Relaxed structures: Li

Films of Li with (0001) faces were cut to different thicknesses. Each has the bulk's composition, and bare surfaces. The in-plane lattice was held at the bulk's, and all atoms relaxed.

The (0001) surface of Li (P63/mmc), 5.1 Å film, relaxed in PBE (Quantum ESPRESSO):
2
Lattice="3.0348 0 0 -1.5174 2.6282 0 0 0 15.5428" pbc="T T F"
Li 0 1.752 6.605
Li 1.517 0.876 8.938

The (0001) surface of Li (P63/mmc), 7.6 Å film, relaxed in PBE (Quantum ESPRESSO):
3
Lattice="3.0348 0 0 -1.5174 2.6282 0 0 0 18.0856" pbc="T T F"
Li 0 1.752 6.628
Li 1.517 0.876 9.043
Li 0 1.752 11.458

The (0001) surface of Li (P63/mmc), 10.2 Å film, relaxed in PBE (Quantum ESPRESSO):
4
Lattice="3.0348 0 0 -1.5174 2.6282 0 0 0 20.6284" pbc="T T F"
Li 0 1.752 6.669
Li 1.517 0.876 9.059
Li 0 1.752 11.57
Li 1.517 0.876 13.96

The (0001) surface of Li (P63/mmc), 12.7 Å film, relaxed in PBE (Quantum ESPRESSO):
5
Lattice="3.0348 0 0 -1.5174 2.6282 0 0 0 23.1712" pbc="T T F"
Li 0 1.752 6.684
Li 1.517 0.876 9.093
Li 0 1.752 11.586
Li 1.517 0.876 14.078
Li 0 1.752 16.487
